Crystal record: ZrSbCl (P3m1)

This crystal was derived from ZrPCl (P3m1; itself made from ZrS2 by substitution) by replacing P by Sb.

The geometry is from PBE+D3(BJ) (VASP, 520 eV cutoff) under symmetry constraints. Values from LDA (GPAW) follow a separate relaxation.

Computing times, on virtual CPUs of a shared server
Method | k-points | One run
PBE+D3(BJ) (VASP) | 12×12×7 | not given
LDA (GPAW) | 12×12×7 | 96 s on 2 CPUs
One run is the wall time to compute the 3-atom cell from scratch, at fixed geometry with those k-points, plus any analysis of its bands, orbitals and charges, which differs between methods.

The cell's proportions changed by 41% as it relaxed. The density of states is a broadened average over interpolated bands, and can be 20% or more from the value at the Fermi level itself. PBE+D3(BJ): This metal's shear constants change too much with the k-mesh or smearing to give. The Fermi velocity is from interpolated bands, which at times puts it 10 to 20% too low.

data_ZrSbCl
_symmetry_space_group_name_H-M 'P3m1'
_symmetry_Int_Tables_number 156
_cell_length_a 3.294
_cell_length_b 3.294
_cell_length_c 7.533
_cell_angle_alpha 90
_cell_angle_beta 90
_cell_angle_gamma 120
loop_
_atom_site_label
_atom_site_fract_x
_atom_site_fract_y
_atom_site_fract_z
Sb1 0.6667 0.3333 0.2903
Cl1 0 0 0.7378
Zr1 0.3333 0.6667 0.9719

Property | PBE+D3(BJ) | LDA
Formation energy (eV/atom) | −0.995 | −1.111
Volume per atom (Å³) | 23.59 | 22.87
Bulk modulus (GPa) | 39 | n/a
Density of states at E_F (states/eV per atom) | 0.58 | 0.57
Highest phonon at Γ (cm⁻¹) | 324 | n/a
Mean Fermi velocity (10⁵ m/s) | 3.6 | 3.7

It has no band gap in PBE+D3(BJ), and the states at the Fermi level are mainly Zr d and Sb p.

At 0 K, PBE+D3(BJ) finds no imaginary vibration at the zone centre.